Computed properties of HfVW (Imma)

The starting structure is that of ZrVW (Imma), with Zr replaced by Hf.

How was it computed?
We optimised the atoms and lattice with plane-wave PBE in VASP, keeping the symmetry. For comparison we relaxed it with the machine-learned potential SevenNet-0.

Computing times, on virtual CPUs of a shared server
Method | k-points | One run
PBE (VASP) | 10×10×10 | 2.6 min on 4 CPUs
r2SCAN (VASP) | 10×10×10 | 6.1 min on 4 CPUs
SevenNet-0 | n/a | under 1 s on 1 CPU
One run is the wall time to compute the 6-atom cell from scratch, at fixed geometry with those k-points, plus any analysis of its bands, orbitals and charges, which differs between methods.

The density of states is a broadened average over interpolated bands, and can be 20% or more from the value at the Fermi level itself.

Where are the atoms?
The crystal is orthorhombic, Imma (No. 74), with a = 5.276 Å, b = 5.298 Å, c = 7.429 Å. Its sites are V 4c (1/4, 1/4, 1/4); Hf 4e (0, 1/4, 0.625); W 4a (0, 0, 0).

What is known of its stability?
At 0 K, SevenNet-0 finds no imaginary vibration in a supercell of 48 atoms.

What does the calculation predict?
Property | PBE | SevenNet-0
Formation energy (eV/atom) | −0.114 | −0.184
Volume per atom (Å³) | 17.31 | 17.44
Bulk modulus (GPa) | n/a | 183
Density of states at E_F (states/eV per atom) | 1.24 | n/a

It has no band gap in PBE, and the states at the Fermi level are mainly V d and Hf d.